Relaxed structures: HfZr5C6

Biaxial strain was applied to HfZr5C6 in the (100) plane. Positive strain is tensile. Indices refer to the conventional cell of the ordered crystal (C2/m). On the cubic axes of the simpler crystal in which Zr and Hf aren't told apart, (100) is of the type {111}. The atoms and the rest of the lattice relaxed, so that the only stress is the imposed one.

HfZr5C6 (C2/m), relaxed in r2SCAN (VASP):
{"group": "C2/m", "cell": {"a": 17.266, "b": 3.324, "c": 5.755, "beta": 109.46}, "sites": [["C", "4i", 0.0821, 0, 0.7467], ["C", "4i", 0.0827, 0.5, 0.2515], ["C", "4i", 0.2499, 0, 0.2494], ["Hf", "2d", 0, 0.5, 0.5], ["Zr", "2a", 0, 0, 0], ["Zr", "4i", 0.1662, 0.5, 0.9993], ["Zr", "4i", 0.1664, 0, 0.5]]}

HfZr5C6 (C2/m), relaxed in PBEsol (GPAW):
{"group": "C2/m", "cell": {"a": 17.104, "b": 3.293, "c": 5.701, "beta": 109.47}, "sites": [["C", "4i", 0.0826, 0, 0.4171], ["C", "4i", 0.083, 0.5, 0.9151], ["C", "4i", 0.2499, 0, 0.2501], ["Hf", "2d", 0, 0.5, 0.5], ["Zr", "2a", 0, 0, 0], ["Zr", "4i", 0.1663, 0.5, 0.3332], ["Zr", "4i", 0.1665, 0, 0.833]]}

HfZr5C6 (C2/m), +0.75% biaxial strain in the (100) plane, relaxed in r2SCAN (VASP):
{"group": "C2/m", "cell": {"a": 17.221, "b": 3.349, "c": 5.799, "beta": 109.67}, "sites": [["C", "4i", 0.0821, 0, 0.7466], ["C", "4i", 0.0827, 0.5, 0.2516], ["C", "4i", 0.2499, 0, 0.2494], ["Hf", "2d", 0, 0.5, 0.5], ["Zr", "2a", 0, 0, 0], ["Zr", "4i", 0.1663, 0.5, 0.9993], ["Zr", "4i", 0.1664, 0, 0.5]]}

HfZr5C6 (C2/m), +0.75% biaxial strain in the (100) plane, relaxed in PBEsol (GPAW):
{"group": "C2/m", "cell": {"a": 17.051, "b": 3.318, "c": 5.744, "beta": 109.68}, "sites": [["C", "4i", 0.0826, 0, 0.4172], ["C", "4i", 0.083, 0.5, 0.9151], ["C", "4i", 0.2499, 0, 0.2501], ["Hf", "2d", 0, 0.5, 0.5], ["Zr", "2a", 0, 0, 0], ["Zr", "4i", 0.1664, 0.5, 0.3332], ["Zr", "4i", 0.1665, 0, 0.833]]}

HfZr5C6 (C2/m), +1.5% biaxial strain in the (100) plane, relaxed in r2SCAN (VASP):
{"group": "C2/m", "cell": {"a": 17.176, "b": 3.374, "c": 5.842, "beta": 109.88}, "sites": [["C", "4i", 0.0821, 0, 0.7466], ["C", "4i", 0.0827, 0.5, 0.2516], ["C", "4i", 0.2499, 0, 0.2494], ["Hf", "2d", 0, 0.5, 0.5], ["Zr", "2a", 0, 0, 0], ["Zr", "4i", 0.1663, 0.5, 0.9993], ["Zr", "4i", 0.1664, 0, 0.5]]}

HfZr5C6 (C2/m), +1.5% biaxial strain in the (100) plane, relaxed in PBEsol (GPAW):
{"group": "C2/m", "cell": {"a": 16.998, "b": 3.342, "c": 5.787, "beta": 109.9}, "sites": [["C", "4i", 0.0826, 0, 0.4172], ["C", "4i", 0.083, 0.5, 0.915], ["C", "4i", 0.2499, 0, 0.2501], ["Hf", "2d", 0, 0.5, 0.5], ["Zr", "2a", 0, 0, 0], ["Zr", "4i", 0.1664, 0.5, 0.3332], ["Zr", "4i", 0.1665, 0, 0.833]]}

HfZr5C6 (C2/m), +2.25% biaxial strain in the (100) plane, relaxed in r2SCAN (VASP):
{"group": "C2/m", "cell": {"a": 17.131, "b": 3.399, "c": 5.885, "beta": 110.09}, "sites": [["C", "4i", 0.0821, 0, 0.7466], ["C", "4i", 0.0827, 0.5, 0.2516], ["C", "4i", 0.2499, 0, 0.2493], ["Hf", "2d", 0, 0.5, 0.5], ["Zr", "2a", 0, 0, 0], ["Zr", "4i", 0.1663, 0.5, 0.9992], ["Zr", "4i", 0.1663, 0, 0.5001]]}

HfZr5C6 (C2/m), +2.25% biaxial strain in the (100) plane, relaxed in PBEsol (GPAW):
{"group": "C2/m", "cell": {"a": 16.945, "b": 3.367, "c": 5.83, "beta": 110.12}, "sites": [["C", "4i", 0.0826, 0, 0.4172], ["C", "4i", 0.083, 0.5, 0.915], ["C", "4i", 0.2499, 0, 0.2501], ["Hf", "2d", 0, 0.5, 0.5], ["Zr", "2a", 0, 0, 0], ["Zr", "4i", 0.1664, 0.5, 0.3333], ["Zr", "4i", 0.1665, 0, 0.8329]]}

HfZr5C6 (C2/m), +2.25% biaxial strain in the (100) plane, other dimensions held, relaxed in r2SCAN (VASP):
{"group": "C2/m", "cell": {"a": 17.31, "b": 3.399, "c": 5.885, "beta": 109.87}, "sites": [["C", "4i", 0.0821, 0, 0.7465], ["C", "4i", 0.0827, 0.5, 0.2516], ["C", "4i", 0.2499, 0, 0.2493], ["Hf", "2d", 0, 0.5, 0.5], ["Zr", "2a", 0, 0, 0], ["Zr", "4i", 0.1663, 0.5, 0.9993], ["Zr", "4i", 0.1663, 0, 0.5]]}

HfZr5C6 (C2/m), +2.25% biaxial strain in the (100) plane, other dimensions held, relaxed in PBEsol (GPAW):
{"group": "C2/m", "cell": {"a": 17.147, "b": 3.367, "c": 5.83, "beta": 109.87}, "sites": [["C", "4i", 0.0826, 0, 0.4172], ["C", "4i", 0.0829, 0.5, 0.915], ["C", "4i", 0.2499, 0, 0.2501], ["Hf", "2d", 0, 0.5, 0.5], ["Zr", "2a", 0, 0, 0], ["Zr", "4i", 0.1664, 0.5, 0.3332], ["Zr", "4i", 0.1665, 0, 0.8329]]}
